Crystal record: Co2P (I4/mmm)

This crystal was modelled from Mn2N (Pbcn) by replacing Mn by Co, then replacing N by P.

Method
The geometry is from r2SCAN (our DFT code, 500 eV cutoff) under symmetry constraints. Values from the hybrid HSE06 (our DFT code) follow a separate relaxation.

Computing times, on virtual CPUs of a shared AMD EPYC server
Method | k-points | One run
r2SCAN (our DFT code) | 6×5×6 | 58 s on 1 CPU
r2SCAN+rVV10 (our DFT code) | 6×5×6 | 94 s on 1 CPU
HSEsol (our DFT code) | 6×5×6 | 88 s on 4 CPUs
HSE06 (our DFT code) | 6×5×6 | 63 s on 6 CPUs
PBEsol+DMFT (w2dynamics) | 12×12×12 | not given
One run is the wall time to compute the 12-atom cell from scratch, at fixed geometry with those k-points, plus any analysis of its bands, orbitals and charges, which differs between methods. DMFT's k-points and times are for primitive cells, which can have fewer atoms, and one run covers its bands and all the iterations of its loop.

The cell's proportions changed by 24% as it relaxed. To within 0.02 Å, the relaxed crystal has the higher symmetry Fm-3m. In a test of crystals so near a higher symmetry, about one in twenty had stopped over 1 meV per atom short of its minimum. The properties listed below are for a state with no moment on Co. The formation energy's elemental references include orthorhombic P. HSE06 tends to make a metal's bands too wide and its moments too large, so a GGA is often nearer to measurement. The density of states is a broadened average over interpolated bands, and can be 20% or more from the value at the Fermi level itself.

Structure
The crystal is tetragonal (I4/mmm). Its 12-atom cell in JSON:
{"lattice_angstrom": [[5.1052, 0.0, 0.0], [0.0, 5.1086, 0.0], [0.0, 0.0, 5.1052]], "species": ["P", "P", "P", "P", "Co", "Co", "Co", "Co", "Co", "Co", "Co", "Co"], "fractional": [[0.0, 0.25, 0.75], [0.0, 0.75, 0.25], [0.5, 0.25, 0.25], [0.5, 0.75, 0.75], [0.25, 0.0, 0.5], [0.75, 0.0, 0.5], [0.25, 0.5, 0.0], [0.75, 0.5, 0.0], [0.75, 0.5, 0.5], [0.25, 0.5, 0.5], [0.75, 0.0, 0.0], [0.25, 0.0, 0.0]]}

Stability
At 0 K, PBEsol in our DFT code finds no imaginary vibration at the zone centre.

Properties
Method | Formation energy (eV/atom) | Volume per atom (Å³) | Bulk modulus (GPa) | Density of states within 0.4 eV of E_F (states/eV per atom)
r2SCAN | −0.475 | 11.10 | 243 | 0.54
HSE06 | −0.251 | 10.85 | 258 | 0.28

It has no band gap in r2SCAN, and the states at the Fermi level are mainly Co d. It has none in HSEsol or HSE06 either. With 8×7×8 k-points in place of 6×5×6, r2SCAN gives a density of states within 0.4 eV of E_F of 0.60 states/eV per atom. PBEsol in our DFT code disagrees on the formation energy, giving −0.657 eV/atom. LDA in the program VASP disagrees on the density of states within 0.4 eV of E_F, giving 0.68 states/eV per atom. Dynamical mean-field theory (PBEsol+DMFT in w2dynamics; U = 8.1 eV and J = 0.88 eV on Co d; a static U of 2 eV on P p) describes the paramagnet at 600 K. Such results depend on U and J, and some true Mott insulators stay metals. The paramagnet is a Fermi liquid. It has a mass enhancement of 1.4 and no large unscreened d moment.

Experiment
A sample of this composition has been made, with a cell that fits P-62m (Ellner, 1984).